Nb4GeSn3 (P-43m)

Nb4GeSn3 was modelled from Si4GeSn3 (P-43m; itself made from GeSi7 by substitution) by replacing Si by Nb.

We optimised the atoms and lattice with plane-wave r2SCAN in our DFT code, keeping the symmetry. We then ran PBEsol+SOC (VASP) on the result. For comparison we relaxed it with the hybrid HSE06 (our DFT code) and PBEsol (our DFT code).

Computing times, on virtual CPUs of a shared AMD EPYC server
Method | k-points | One run
r2SCAN (our DFT code) | 6×6×6 | 38 s on 1 CPU
PBEsol (our DFT code) | 6×6×6 | 25 s on 1 CPU
PBEsol+SOC (VASP) | 6×6×6 | not given
SCAN (VASP) | 6×6×6 | not given
TM (VASP) | 6×6×6 | not given
HSE06 (our DFT code) | 5×5×5 | 63 s on 4 CPUs
PBEsol+DMFT (w2dynamics) | 6×6×6 | not given
One run is the wall time to compute the 8-atom cell from scratch, at fixed geometry with those k-points, plus any analysis of its bands, orbitals and charges, which differs between methods. DMFT's k-points and times are for primitive cells, which can have fewer atoms, and one run covers its bands and all the iterations of its loop.

A machine-learned potential finds that this structure, once disturbed, distorts and gains at least 1176 meV per atom. HSE06 tends to make a metal's bands too wide and its moments too large, so a GGA is often nearer to measurement. The density of states is a broadened average over interpolated bands, and can be 20% or more from the value at the Fermi level itself.

The crystal is cubic (P-43m). Its primitive cell in fractional coordinates:
a, b, c = 6.176, 6.176, 6.176 Å; α, β, γ = 90°, 90°, 90°
Nb 0.2332 0.2332 0.2332
Nb 0.7668 0.2332 0.7668
Nb 0.7668 0.7668 0.2332
Nb 0.2332 0.7668 0.7668
Ge 0 0 0
Sn 0 0.5 0.5
Sn 0.5 0.5 0
Sn 0.5 0 0.5

Property | Method and value
Formation energy (eV/atom) | r2SCAN gives 1.179, HSE06 gives 1.293, PBEsol gives 1.287
Volume per atom (Å³) | r2SCAN gives 29.45, HSE06 gives 29.21, PBEsol gives 28.58
Density of states at E_F (states/eV per atom) | r2SCAN gives 1.17, HSE06 gives 0.74, PBEsol gives 1.33, PBEsol+SOC gives 1.40
Highest phonon at Γ (cm⁻¹) | r2SCAN gives 259, HSE06 gives 260, PBEsol gives 264

It has no band gap in r2SCAN, and the states at the Fermi level are mainly Nb d. It has none in HSE06 either. Dynamical mean-field theory (PBEsol+DMFT in w2dynamics; U = 3 eV and J = 0.48 eV on Nb d) describes the paramagnet at 600 K. Such results depend on U and J. The paramagnet is a Fermi liquid. It has a mass enhancement of 1.3 and no large unscreened d moment.

At 0 K, r2SCAN finds it unstable, with imaginary vibration at the zone centre (down to 60i cm⁻¹). In r2SCAN it is unstable against its elements.